Relaxed structures from a DFT study of Zn on Ga's site in Ga2O3 (R-3c)

They can include metastable forms and reference structures, such as a clean host or a free molecule. Learned potentials proposed many of the starting structures, and made any amorphous part.

A periodic cell (Ga31O48Zn, charge +1, net moment 2 μB), relaxed in HSE06:
80
Lattice="-4.9855 -8.6352 0 -9.971 0 0 -4.9855 -2.8784 -8.9624" pbc="T T T"
Ga -14.955 -8.636 -8.682
Ga -9.981 -8.623 -8.675
Ga -12.437 -4.315 -8.68
Ga -7.483 -4.338 -8.677
O -16.694 -8.758 -7.855
O -14.192 -7.058 -7.852
O -13.97 -10.078 -7.848
O -8.969 -10.046 -7.834
O -11.705 -8.771 -7.84
O -9.214 -7.066 -7.845
O -11.48 -5.758 -7.849
O -6.486 -5.755 -7.84
O -14.175 -4.48 -7.832
O -9.211 -4.447 -7.846
O -6.753 -2.753 -7.832
O -11.711 -2.744 -7.84
Ga -12.452 -7.196 -7.021
Ga -7.481 -7.191 -7.023
Ga -9.971 -2.885 -7.023
Zn -4.984 -2.877 -6.982
Ga -17.426 -10.057 -6.438
Ga -12.485 -10.064 -6.431
Ga -14.954 -5.789 -6.43
Ga -9.969 -5.758 -6.432
O -15.707 -10.206 -5.608
O -10.746 -10.206 -5.567
O -13.223 -8.504 -5.605
O -8.23 -8.509 -5.606
O -15.937 -7.203 -5.605
O -10.948 -7.198 -5.604
O -13.221 -5.889 -5.608
O -8.231 -5.887 -5.605
O -10.729 -4.192 -5.605
O -5.729 -4.21 -5.564
O -13.434 -2.859 -5.565
O -8.458 -2.877 -5.607
Ga -14.955 -8.638 -4.773
Ga -9.949 -8.609 -4.769
Ga -12.446 -4.352 -4.765
Ga -7.515 -4.315 -4.766
Ga -12.464 -7.208 -4.187
Ga -7.467 -7.194 -4.187
Ga -9.977 -2.874 -4.189
Ga -4.985 -2.876 -4.131
O -11.478 -8.648 -3.374
O -6.495 -8.634 -3.362
O -14.196 -7.326 -3.361
O -9.204 -7.324 -3.363
O -11.709 -5.637 -3.361
O -6.713 -5.619 -3.373
O -8.995 -4.312 -3.361
O -4.002 -4.326 -3.365
O -11.715 -3.007 -3.374
O -6.728 -3.007 -3.363
O -9.217 -1.31 -3.362
O -4.218 -1.303 -3.362
Ga -9.968 -5.759 -2.549
Ga -4.982 -5.765 -2.536
Ga -7.484 -1.438 -2.538
Ga -2.483 -1.437 -2.537
Ga -14.955 -8.636 -1.947
Ga -9.964 -8.639 -1.943
Ga -12.465 -4.323 -1.942
Ga -7.476 -4.315 -1.942
O -13.219 -8.769 -1.117
O -8.227 -8.767 -1.119
O -10.72 -7.072 -1.127
O -5.739 -7.071 -1.115
O -13.445 -5.763 -1.119
O -8.458 -5.754 -1.128
O -10.727 -4.456 -1.129
O -5.739 -4.448 -1.127
O -3.248 -2.755 -1.127
O -8.235 -2.747 -1.122
O -10.949 -1.439 -1.115
O -5.96 -1.443 -1.128
Ga -12.451 -7.202 -0.319
Ga -7.478 -7.186 -0.319
Ga -9.979 -2.888 -0.325
Ga -4.982 -2.88 -0.301

A periodic cell (Ga31O48Zn, charge -1), relaxed in HSE06:
80
Lattice="-4.9855 -8.6352 0 -9.971 0 0 -4.9855 -2.8784 -8.9624" pbc="T T T"
Ga -14.954 -8.636 -8.663
Ga -9.963 -8.632 -8.661
Ga -12.46 -4.326 -8.66
Ga -7.483 -4.315 -8.661
O -8.926 -10.004 -7.872
O -14.167 -4.534 -7.871
O -6.811 -2.731 -7.871
O -13.994 -10.065 -7.837
O -16.67 -8.751 -7.837
O -11.701 -8.757 -7.844
O -14.197 -7.089 -7.836
O -9.205 -7.056 -7.841
O -11.476 -5.77 -7.842
O -6.503 -5.758 -7.844
O -9.225 -4.444 -7.841
O -11.702 -2.755 -7.844
Zn -4.982 -2.877 -7.139
Ga -12.467 -7.204 -7.012
Ga -7.466 -7.2 -7.012
Ga -9.972 -2.87 -7.012
Ga -17.479 -10.09 -6.43
Ga -12.435 -10.097 -6.431
Ga -9.969 -5.759 -6.429
Ga -14.952 -5.723 -6.431
O -15.72 -10.205 -5.599
O -10.748 -10.169 -5.56
O -13.215 -8.519 -5.599
O -8.23 -8.502 -5.594
O -15.928 -7.19 -5.599
O -10.949 -7.191 -5.596
O -13.213 -5.896 -5.595
O -8.237 -5.893 -5.597
O -10.721 -4.195 -5.597
O -5.762 -4.229 -5.557
O -13.399 -2.879 -5.558
O -8.466 -2.881 -5.594
Ga -14.954 -8.637 -4.787
Ga -9.973 -8.636 -4.774
Ga -12.459 -4.316 -4.774
Ga -7.476 -4.324 -4.774
Ga -4.984 -2.879 -4.275
Ga -12.464 -7.196 -4.187
Ga -7.475 -7.201 -4.187
Ga -9.967 -2.877 -4.186
O -6.494 -8.638 -3.362
O -14.199 -7.325 -3.361
O -9.215 -7.321 -3.363
O -11.701 -5.626 -3.363
O -8.99 -4.323 -3.364
O -4.003 -4.309 -3.359
O -6.711 -3.012 -3.359
O -9.212 -1.308 -3.361
O -4.236 -1.314 -3.358
O -11.491 -8.623 -3.339
O -6.727 -5.644 -3.338
O -11.688 -3.004 -3.339
Ga -9.968 -5.758 -2.53
Ga -4.976 -5.749 -2.538
Ga -7.472 -1.451 -2.537
Ga -2.501 -1.438 -2.538
Ga -9.979 -8.64 -1.952
Ga -12.459 -4.308 -1.952
Ga -7.467 -4.328 -1.952
Ga -14.954 -8.637 -1.942
O -13.217 -8.771 -1.12
O -8.247 -8.766 -1.141
O -10.731 -7.068 -1.121
O -5.737 -7.069 -1.12
O -8.455 -5.765 -1.12
O -13.433 -5.745 -1.141
O -5.734 -4.451 -1.116
O -10.72 -4.446 -1.121
O -8.226 -2.768 -1.141
O -3.249 -2.748 -1.115
O -10.952 -1.439 -1.119
O -5.966 -1.444 -1.115
Ga -12.469 -7.187 -0.29
Ga -7.479 -7.209 -0.289
Ga -9.956 -2.878 -0.288
Ga -4.983 -2.88 -0.295

A periodic cell (Ga31O48Zn, net moment 1 μB), relaxed in HSE06:
80
Lattice="-4.9855 -8.6352 0 -9.971 0 0 -4.9855 -2.8784 -8.9624" pbc="T T T"
Ga -14.962 -8.632 -8.671
Ga -9.981 -8.634 -8.671
Ga -12.449 -4.315 -8.673
Ga -7.485 -4.311 -8.66
O -6.812 -2.727 -7.873
O -14.009 -10.06 -7.845
O -8.967 -10.05 -7.839
O -16.698 -8.765 -7.841
O -11.707 -8.754 -7.846
O -14.196 -7.058 -7.847
O -9.214 -7.069 -7.843
O -11.483 -5.759 -7.846
O -6.496 -5.757 -7.846
O -14.175 -4.477 -7.846
O -9.225 -4.447 -7.843
O -11.709 -2.749 -7.839
Ga -12.456 -7.198 -7.016
Ga -7.477 -7.197 -7.019
Ga -9.973 -2.876 -7.015
Zn -5.001 -2.88 -7.02
Ga -12.466 -10.088 -6.461
Ga -17.455 -10.1 -6.403
Ga -14.948 -5.764 -6.435
Ga -9.965 -5.756 -6.43
O -15.706 -10.205 -5.596
O -10.733 -10.199 -5.593
O -13.214 -8.517 -5.61
O -8.226 -8.508 -5.603
O -15.927 -7.199 -5.607
O -10.943 -7.196 -5.601
O -13.215 -5.894 -5.6
O -8.227 -5.885 -5.604
O -10.716 -4.197 -5.595
O -5.734 -4.204 -5.591
O -8.458 -2.876 -5.599
O -13.394 -2.873 -5.521
Ga -14.947 -8.639 -4.779
Ga -9.953 -8.622 -4.776
Ga -12.446 -4.325 -4.768
Ga -7.488 -4.312 -4.773
Ga -12.46 -7.2 -4.191
Ga -7.468 -7.196 -4.189
Ga -9.97 -2.875 -4.182
Ga -4.951 -2.881 -4.194
O -11.479 -8.642 -3.374
O -6.491 -8.635 -3.364
O -14.191 -7.326 -3.361
O -9.206 -7.318 -3.369
O -11.703 -5.632 -3.359
O -6.713 -5.624 -3.371
O -8.984 -4.315 -3.357
O -6.705 -3.008 -3.372
O -9.208 -1.31 -3.358
O -4.229 -1.302 -3.361
O -3.999 -4.329 -3.349
O -11.686 -3.01 -3.329
Ga -9.965 -5.759 -2.54
Ga -4.981 -5.763 -2.534
Ga -7.472 -1.447 -2.542
Ga -2.489 -1.438 -2.535
Ga -9.971 -8.639 -1.952
Ga -14.951 -8.636 -1.943
Ga -12.462 -4.318 -1.939
Ga -7.472 -4.322 -1.945
O -13.212 -8.766 -1.123
O -8.244 -8.771 -1.145
O -10.729 -7.073 -1.132
O -5.741 -7.067 -1.126
O -13.44 -5.761 -1.115
O -8.454 -5.762 -1.126
O -10.723 -4.457 -1.117
O -5.739 -4.447 -1.124
O -8.235 -2.754 -1.128
O -3.249 -2.754 -1.116
O -10.948 -1.434 -1.116
O -5.965 -1.444 -1.127
Ga -12.453 -7.201 -0.299
Ga -7.485 -7.213 -0.299
Ga -9.978 -2.878 -0.312
Ga -4.983 -2.88 -0.298

A periodic cell (Ga31O48Zn, net moment 1 μB), relaxed in DD-RSH-CAM:
80
Lattice="-4.9855 -8.6352 0 -9.971 0 0 -4.9855 -2.8784 -8.9624" pbc="T T T"
Ga -12.304 -4.291 -8.775
Ga -14.946 -8.634 -8.675
Ga -9.961 -8.643 -8.672
Ga -7.459 -4.317 -8.647
O -14.074 -4.446 -7.98
O -8.915 -10.014 -7.877
O -11.469 -5.75 -7.86
O -11.668 -2.742 -7.858
O -6.795 -2.723 -7.866
O -13.988 -10.043 -7.828
O -16.657 -8.734 -7.844
O -11.696 -8.742 -7.834
O -9.211 -7.06 -7.848
O -14.203 -7.01 -7.839
O -6.468 -5.755 -7.813
O -9.207 -4.445 -7.84
Ga -12.459 -7.176 -7.022
Ga -7.494 -7.212 -7.017
Ga -9.955 -2.863 -7.008
Zn -5.032 -2.773 -6.998
Ga -17.47 -10.084 -6.434
Ga -12.46 -10.063 -6.429
Ga -9.964 -5.744 -6.43
Ga -15.054 -5.816 -6.337
O -13.26 -5.844 -5.659
O -15.724 -10.213 -5.599
O -13.236 -8.487 -5.601
O -8.248 -8.508 -5.601
O -15.964 -7.247 -5.565
O -10.968 -7.172 -5.603
O -8.232 -5.895 -5.604
O -10.73 -4.191 -5.602
O -5.758 -4.237 -5.576
O -13.41 -2.867 -5.557
O -8.465 -2.873 -5.595
O -10.778 -10.158 -5.534
Ga -14.959 -8.671 -4.759
Ga -9.987 -8.629 -4.775
Ga -12.468 -4.312 -4.784
Ga -7.479 -4.321 -4.776
Ga -12.47 -7.201 -4.195
Ga -7.486 -7.216 -4.178
Ga -9.974 -2.893 -4.196
Ga -4.973 -2.872 -4.235
O -14.197 -7.325 -3.364
O -9.223 -7.321 -3.369
O -11.712 -5.627 -3.388
O -8.992 -4.332 -3.37
O -4.005 -4.314 -3.363
O -6.707 -3.027 -3.378
O -9.214 -1.315 -3.365
O -4.23 -1.308 -3.354
O -11.495 -8.625 -3.344
O -6.491 -8.648 -3.339
O -6.724 -5.65 -3.344
O -11.687 -3 -3.332
Ga -7.47 -1.467 -2.589
Ga -9.975 -5.763 -2.539
Ga -4.974 -5.756 -2.528
Ga -2.503 -1.439 -2.528
Ga -9.957 -8.632 -1.964
Ga -12.464 -4.315 -1.977
Ga -7.459 -4.341 -1.961
Ga -14.943 -8.637 -1.936
O -8.207 -2.772 -1.169
O -13.2 -8.777 -1.116
O -8.227 -8.77 -1.139
O -10.726 -7.072 -1.131
O -5.729 -7.074 -1.114
O -8.448 -5.764 -1.107
O -13.425 -5.745 -1.147
O -10.722 -4.468 -1.139
O -5.724 -4.456 -1.123
O -3.213 -2.753 -1.105
O -5.917 -1.464 -1.148
O -10.899 -1.443 -1.069
Ga -9.942 -2.934 -0.353
Ga -12.463 -7.171 -0.283
Ga -7.469 -7.214 -0.282
Ga -4.938 -2.907 -0.295

A periodic cell (Ga31O48Zn, charge -1), relaxed in DD-RSH-CAM:
80
Lattice="-4.9855 -8.6352 0 -9.971 0 0 -4.9855 -2.8784 -8.9624" pbc="T T T"
Ga -14.953 -8.636 -8.663
Ga -9.959 -8.628 -8.665
Ga -12.458 -4.329 -8.664
Ga -7.485 -4.315 -8.665
O -8.918 -9.999 -7.877
O -14.165 -4.545 -7.877
O -6.822 -2.725 -7.877
O -13.996 -10.065 -7.837
O -11.696 -8.761 -7.843
O -16.668 -8.749 -7.838
O -14.196 -7.09 -7.838
O -9.206 -7.052 -7.841
O -11.474 -5.771 -7.842
O -6.501 -5.753 -7.842
O -9.225 -4.446 -7.842
O -11.707 -2.756 -7.841
Zn -4.983 -2.879 -7.133
Ga -12.468 -7.206 -7.014
Ga -7.464 -7.199 -7.014
Ga -9.972 -2.87 -7.014
Ga -17.478 -10.087 -6.43
Ga -12.436 -10.097 -6.429
Ga -9.969 -5.757 -6.43
Ga -14.949 -5.725 -6.43
O -15.718 -10.209 -5.599
O -13.215 -8.516 -5.599
O -8.232 -8.499 -5.595
O -15.932 -7.191 -5.598
O -10.95 -7.192 -5.597
O -13.209 -5.897 -5.596
O -8.236 -5.894 -5.598
O -10.722 -4.193 -5.597
O -8.466 -2.883 -5.595
O -10.75 -10.171 -5.55
O -5.76 -4.234 -5.548
O -13.397 -2.876 -5.549
Ga -14.955 -8.637 -4.789
Ga -9.975 -8.636 -4.771
Ga -12.459 -4.316 -4.771
Ga -7.476 -4.325 -4.77
Ga -4.983 -2.88 -4.269
Ga -12.463 -7.195 -4.187
Ga -7.475 -7.2 -4.187
Ga -9.965 -2.878 -4.187
O -6.494 -8.638 -3.364
O -14.198 -7.326 -3.363
O -9.216 -7.32 -3.365
O -11.699 -5.624 -3.364
O -8.989 -4.326 -3.365
O -3.997 -4.314 -3.36
O -6.716 -3.014 -3.359
O -9.213 -1.306 -3.362
O -4.234 -1.306 -3.359
O -11.492 -8.623 -3.338
O -6.727 -5.642 -3.336
O -11.686 -3.005 -3.337
Ga -9.969 -5.759 -2.528
Ga -4.973 -5.751 -2.538
Ga -7.474 -1.452 -2.538
Ga -2.501 -1.437 -2.538
Ga -9.98 -8.639 -1.953
Ga -12.458 -4.308 -1.953
Ga -7.468 -4.327 -1.953
Ga -14.955 -8.636 -1.946
O -13.221 -8.773 -1.117
O -8.248 -8.769 -1.145
O -10.732 -7.067 -1.121
O -5.735 -7.07 -1.116
O -8.456 -5.765 -1.12
O -13.433 -5.744 -1.145
O -5.734 -4.454 -1.117
O -10.719 -4.447 -1.121
O -8.226 -2.767 -1.145
O -3.249 -2.747 -1.116
O -10.952 -1.435 -1.117
O -5.968 -1.444 -1.116
Ga -12.47 -7.186 -0.289
Ga -7.484 -7.211 -0.289
Ga -9.954 -2.879 -0.289
Ga -4.984 -2.88 -0.296

A periodic cell (Ga31O48Zn, charge +1, net moment 2 μB), relaxed in HSE06:
80
Lattice="-4.9855 -8.6352 0 -9.971 0 0 -4.9855 -2.8784 -8.9624" pbc="T T T"
Ga -14.937 -8.633 -8.669
Ga -9.962 -8.597 -8.685
Ga -7.499 -4.321 -8.673
Ga -12.452 -4.319 -8.634
O -8.896 -9.968 -7.891
O -16.655 -8.71 -7.856
O -14.167 -7.076 -7.851
O -9.199 -7.043 -7.852
O -6.822 -2.752 -7.854
O -13.989 -10.065 -7.842
O -11.673 -8.784 -7.833
O -11.476 -5.77 -7.836
O -6.477 -5.729 -7.835
O -14.156 -4.469 -7.756
O -9.222 -4.447 -7.846
O -11.701 -2.741 -7.837
Zn -4.994 -2.779 -7.283
Ga -12.431 -7.233 -7.018
Ga -7.469 -7.163 -7.025
Ga -9.96 -2.88 -7.028
Ga -17.382 -9.989 -6.516
Ga -14.896 -5.824 -6.481
Ga -12.443 -10.11 -6.419
Ga -9.977 -5.77 -6.434
O -10.707 -10.289 -5.57
O -15.703 -10.199 -5.605
O -13.202 -8.535 -5.599
O -8.225 -8.51 -5.609
O -15.923 -7.194 -5.609
O -10.941 -7.225 -5.603
O -13.203 -5.92 -5.593
O -8.247 -5.901 -5.602
O -10.716 -4.207 -5.592
O -8.466 -2.888 -5.592
O -13.287 -2.856 -5.535
O -5.776 -4.332 -5.439
Ga -9.958 -8.663 -4.798
Ga -14.945 -8.633 -4.786
Ga -12.413 -4.419 -4.732
Ga -7.619 -4.341 -4.711
Ga -12.455 -7.241 -4.184
Ga -7.479 -7.217 -4.194
Ga -9.998 -2.853 -4.191
Ga -5.07 -2.848 -4.112
O -11.48 -8.661 -3.354
O -6.499 -8.636 -3.365
O -14.195 -7.33 -3.366
O -9.215 -7.33 -3.369
O -11.715 -5.648 -3.352
O -6.714 -5.622 -3.385
O -4.041 -4.303 -3.418
O -11.735 -3 -3.372
O -9.229 -1.309 -3.352
O -4.215 -1.322 -3.391
O -9.028 -4.31 -3.34
O -6.775 -3.013 -3.325
Ga -9.973 -5.773 -2.533
Ga -4.97 -5.756 -2.549
Ga -7.507 -1.43 -2.504
Ga -2.499 -1.418 -2.528
Ga -14.969 -8.625 -1.955
Ga -9.985 -8.627 -1.949
Ga -12.451 -4.297 -1.926
Ga -7.48 -4.305 -1.896
O -13.441 -5.73 -1.168
O -13.237 -8.768 -1.105
O -8.252 -8.767 -1.148
O -10.738 -7.06 -1.131
O -5.742 -7.065 -1.12
O -8.448 -5.761 -1.124
O -10.72 -4.435 -1.128
O -5.735 -4.439 -1.126
O -8.243 -2.74 -1.092
O -3.254 -2.745 -1.128
O -10.951 -1.428 -1.107
O -5.968 -1.435 -1.119
Ga -12.475 -7.179 -0.345
Ga -7.483 -7.212 -0.292
Ga -9.978 -2.869 -0.31
Ga -4.989 -2.863 -0.293

A periodic cell (Ga31O48Zn, net moment 1 μB), relaxed in HSE06:
80
Lattice="-4.9855 -8.6352 0 -9.971 0 0 -4.9855 -2.8784 -8.9624" pbc="T T T"
Ga -14.953 -8.629 -8.682
Ga -9.968 -8.634 -8.669
Ga -12.399 -4.307 -8.705
Ga -7.479 -4.317 -8.659
O -8.926 -10.031 -7.871
O -14.147 -4.496 -7.853
O -6.79 -2.733 -7.868
O -13.987 -10.054 -7.847
O -11.697 -8.754 -7.838
O -16.665 -8.745 -7.847
O -9.208 -7.062 -7.845
O -14.19 -7.025 -7.845
O -11.475 -5.755 -7.848
O -6.485 -5.753 -7.839
O -9.216 -4.444 -7.842
O -11.691 -2.749 -7.846
Ga -12.451 -7.189 -7.013
Ga -7.474 -7.2 -7.024
Ga -9.96 -2.869 -7.018
Zn -4.996 -2.847 -7.037
Ga -17.456 -10.09 -6.427
Ga -12.454 -10.078 -6.441
Ga -14.979 -5.763 -6.387
Ga -9.96 -5.752 -6.426
O -15.711 -10.208 -5.603
O -10.739 -10.186 -5.58
O -13.218 -8.508 -5.609
O -8.227 -8.51 -5.608
O -15.934 -7.208 -5.592
O -10.945 -7.19 -5.602
O -13.219 -5.889 -5.606
O -8.226 -5.89 -5.603
O -10.718 -4.194 -5.598
O -5.748 -4.22 -5.566
O -13.405 -2.88 -5.561
O -8.457 -2.876 -5.603
Ga -14.948 -8.647 -4.78
Ga -9.958 -8.627 -4.782
Ga -12.453 -4.325 -4.778
Ga -7.482 -4.317 -4.775
Ga -12.462 -7.199 -4.187
Ga -7.469 -7.199 -4.184
Ga -9.972 -2.88 -4.189
Ga -4.973 -2.884 -4.221
O -11.484 -8.635 -3.361
O -6.491 -8.637 -3.359
O -14.193 -7.326 -3.361
O -9.209 -7.321 -3.371
O -11.701 -5.628 -3.371
O -8.986 -4.319 -3.365
O -3.997 -4.319 -3.361
O -6.712 -3.01 -3.366
O -9.213 -1.31 -3.366
O -4.23 -1.308 -3.368
O -6.72 -5.637 -3.346
O -11.69 -3.003 -3.339
Ga -9.966 -5.76 -2.551
Ga -7.476 -1.45 -2.558
Ga -4.974 -5.754 -2.541
Ga -2.496 -1.435 -2.542
Ga -9.97 -8.638 -1.956
Ga -12.461 -4.312 -1.956
Ga -14.949 -8.632 -1.944
Ga -7.465 -4.325 -1.948
O -13.209 -8.771 -1.121
O -8.24 -8.767 -1.143
O -10.728 -7.069 -1.133
O -5.733 -7.07 -1.116
O -8.455 -5.757 -1.117
O -13.435 -5.748 -1.14
O -10.721 -4.454 -1.128
O -5.734 -4.448 -1.119
O -8.23 -2.753 -1.134
O -3.237 -2.749 -1.116
O -5.952 -1.45 -1.129
O -10.938 -1.432 -1.108
Ga -12.462 -7.184 -0.302
Ga -7.477 -7.21 -0.3
Ga -9.977 -2.889 -0.336
Ga -4.967 -2.888 -0.3

A periodic cell (Ga31O48Zn, charge +1, net moment 2 μB), relaxed in DD-RSH-CAM:
80
Lattice="-4.9855 -8.6352 0 -9.971 0 0 -4.9855 -2.8784 -8.9624" pbc="T T T"
Ga -14.933 -8.632 -8.672
Ga -9.958 -8.591 -8.694
Ga -7.503 -4.32 -8.68
Ga -12.457 -4.32 -8.639
O -8.877 -9.949 -7.903
O -16.647 -8.695 -7.857
O -14.157 -7.082 -7.851
O -9.197 -7.04 -7.852
O -6.836 -2.749 -7.861
O -13.99 -10.065 -7.84
O -11.669 -8.786 -7.831
O -11.474 -5.769 -7.835
O -6.474 -5.727 -7.836
O -14.158 -4.471 -7.768
O -9.223 -4.446 -7.842
O -11.7 -2.738 -7.836
Zn -4.994 -2.758 -7.316
Ga -12.421 -7.236 -7.013
Ga -7.467 -7.153 -7.017
Ga -9.961 -2.88 -7.022
Ga -17.36 -9.968 -6.539
Ga -14.881 -5.834 -6.507
Ga -12.445 -10.115 -6.422
Ga -9.976 -5.771 -6.438
O -10.7 -10.295 -5.567
O -15.698 -10.197 -5.606
O -13.199 -8.538 -5.598
O -8.218 -8.513 -5.609
O -15.917 -7.191 -5.612
O -10.939 -7.227 -5.603
O -13.2 -5.917 -5.592
O -8.25 -5.902 -5.597
O -10.714 -4.211 -5.588
O -8.464 -2.897 -5.586
O -13.259 -2.862 -5.549
O -5.789 -4.346 -5.438
Ga -9.954 -8.661 -4.793
Ga -14.944 -8.632 -4.779
Ga -12.401 -4.427 -4.712
Ga -7.636 -4.354 -4.682
Ga -12.459 -7.248 -4.189
Ga -7.48 -7.216 -4.193
Ga -10.005 -2.853 -4.191
Ga -5.086 -2.836 -4.096
O -11.482 -8.666 -3.354
O -6.499 -8.636 -3.367
O -14.199 -7.328 -3.366
O -9.218 -7.332 -3.368
O -11.719 -5.654 -3.351
O -6.732 -5.626 -3.37
O -4.053 -4.297 -3.426
O -11.734 -3.007 -3.362
O -9.231 -1.31 -3.353
O -4.214 -1.323 -3.391
O -9.038 -4.313 -3.334
O -6.784 -3.015 -3.321
Ga -9.979 -5.777 -2.524
Ga -4.981 -5.753 -2.547
Ga -7.513 -1.431 -2.497
Ga -2.497 -1.421 -2.522
Ga -14.969 -8.624 -1.963
Ga -9.986 -8.631 -1.954
Ga -12.449 -4.293 -1.925
Ga -7.482 -4.314 -1.892
O -8.253 -8.768 -1.151
O -13.444 -5.725 -1.176
O -13.238 -8.765 -1.109
O -10.737 -7.061 -1.132
O -5.739 -7.066 -1.119
O -8.455 -5.764 -1.116
O -10.72 -4.434 -1.124
O -5.737 -4.436 -1.122
O -8.242 -2.744 -1.096
O -3.256 -2.744 -1.126
O -10.953 -1.425 -1.111
O -5.97 -1.436 -1.118
Ga -12.474 -7.175 -0.352
Ga -7.484 -7.214 -0.287
Ga -9.976 -2.865 -0.31
Ga -4.99 -2.86 -0.285

A periodic cell (Ga31O48Zn, net moment 1 μB), relaxed in DD-RSH-CAM:
80
Lattice="-4.9855 -8.6352 0 -9.971 0 0 -4.9855 -2.8784 -8.9624" pbc="T T T"
Ga -10.064 -8.521 -8.759
Ga -14.95 -8.632 -8.67
Ga -7.473 -4.318 -8.669
Ga -12.47 -4.305 -8.641
O -9.062 -9.995 -7.972
O -16.721 -8.795 -7.855
O -11.722 -8.741 -7.85
O -9.222 -7.061 -7.855
O -14.176 -4.539 -7.863
O -6.819 -2.723 -7.874
O -14.007 -10.066 -7.841
O -14.209 -7.094 -7.829
O -11.479 -5.756 -7.839
O -6.51 -5.77 -7.837
O -9.216 -4.453 -7.845
O -11.717 -2.725 -7.803
Ga -12.475 -7.196 -7.008
Ga -7.488 -7.217 -7.025
Zn -5.045 -2.966 -7.006
Ga -9.938 -2.891 -7.013
Ga -12.44 -10.092 -6.425
Ga -14.956 -5.769 -6.431
Ga -9.977 -5.767 -6.426
Ga -17.344 -10.141 -6.329
O -8.252 -8.578 -5.679
O -15.648 -10.212 -5.561
O -10.748 -10.191 -5.554
O -13.204 -8.52 -5.592
O -15.944 -7.225 -5.6
O -10.944 -7.205 -5.598
O -13.212 -5.906 -5.595
O -8.237 -5.923 -5.599
O -10.716 -4.194 -5.599
O -13.388 -2.879 -5.564
O -8.45 -2.897 -5.596
O -5.751 -4.262 -5.537
Ga -9.966 -8.652 -4.787
Ga -14.924 -8.624 -4.755
Ga -12.453 -4.331 -4.77
Ga -7.477 -4.34 -4.772
Ga -12.441 -7.201 -4.19
Ga -7.46 -7.193 -4.184
Ga -9.947 -2.876 -4.168
Ga -4.985 -2.877 -4.228
O -6.493 -8.637 -3.368
O -14.186 -7.327 -3.36
O -9.2 -7.331 -3.39
O -11.689 -5.626 -3.367
O -8.979 -4.328 -3.366
O -3.989 -4.305 -3.372
O -6.712 -3.013 -3.353
O -4.226 -1.31 -3.365
O -11.488 -8.627 -3.328
O -6.715 -5.639 -3.343
O -11.679 -3 -3.338
O -9.199 -1.298 -3.331
Ga -4.958 -5.746 -2.583
Ga -9.955 -5.763 -2.54
Ga -7.462 -1.455 -2.527
Ga -2.492 -1.433 -2.531
Ga -9.965 -8.64 -1.975
Ga -12.447 -4.293 -1.955
Ga -7.48 -4.313 -1.958
Ga -14.954 -8.63 -1.93
O -13.437 -5.728 -1.157
O -8.246 -8.767 -1.147
O -13.238 -8.72 -1.055
O -10.703 -7.061 -1.141
O -5.739 -7.051 -1.113
O -8.45 -5.76 -1.127
O -10.718 -4.448 -1.113
O -5.737 -4.404 -1.144
O -8.227 -2.746 -1.137
O -3.249 -2.739 -1.122
O -10.951 -1.429 -1.11
O -5.978 -1.411 -1.107
Ga -7.498 -7.216 -0.285
Ga -12.416 -7.144 -0.35
Ga -9.955 -2.875 -0.286
Ga -4.984 -2.832 -0.296
